Eu2AgCuP2 (P-6m2)

The starting structure is that of EuAgAs (P6_3/mmc), with As replaced by P and half of the Ag replaced by Cu in one ordered arrangement.

The geometry is from PBEsol (VASP, 500 eV cutoff) under symmetry constraints. Single-point runs followed with SCAN (VASP). Values from the machine-learned potential MACE-MPA-0 follow a separate relaxation.

Computing times, on virtual CPUs of a shared server
Method | k-points | One run
PBEsol (VASP) | 11×11×5 | 4.5 min on 12 CPUs
SCAN (VASP) | 11×11×5 | 13 min on 8 CPUs
MACE-MPA-0 | n/a | under 1 s on 1 CPU
One run is the wall time to compute the 6-atom cell from scratch, at fixed geometry with those k-points, plus any analysis of its bands, orbitals and charges, which differs between methods.

The density of states is a broadened average over interpolated bands, and can be 20% or more from the value at the Fermi level itself. The orbitals' densities at the program's own Fermi level add up to more than the PBEsol density of states. Two such values in three are over 10% too low, and some by half. The formation energy's elemental references include orthorhombic P. PBEsol: Without U the 4f levels lie too near the Fermi level. SCAN: Without U the 4f levels lie too near the Fermi level. The spins were started parallel, and another order may lie lower.

{"space_group": "P-6m2 (No. 187)", "abc_angstrom": [4.157, 4.157, 7.914], "angles": [90, 90, 120], "sites": [["P", "1d", 0.3333, 0.6667, 0.5], ["P", "1a", 0, 0, 0], ["Cu", "1b", 0, 0, 0.5], ["Ag", "1c", 0.3333, 0.6667, 0], ["Eu", "2i", 0.6667, 0.3333, 0.2563]]}

Formation energy (eV/atom): PBEsol gives −0.876, MACE-MPA-0 gives −0.812
Spin moment per atom (μB): PBEsol gives 2.34, SCAN gives 2.34
Volume per atom (Å³): PBEsol gives 19.74, MACE-MPA-0 gives 21.14
Bulk modulus (GPa): MACE-MPA-0 gives 66
Density of states at E_F (states/eV per atom): PBEsol gives 0.87, SCAN gives 0.65

It has no band gap in PBEsol, and the states at the Fermi level are mainly Eu f. Local-orbital PBE in the program PySCF disagrees on the density of states at E_F, giving 0.13 states/eV per atom.

At 0 K, MACE-MPA-0 finds no imaginary vibration in a supercell of 24 atoms.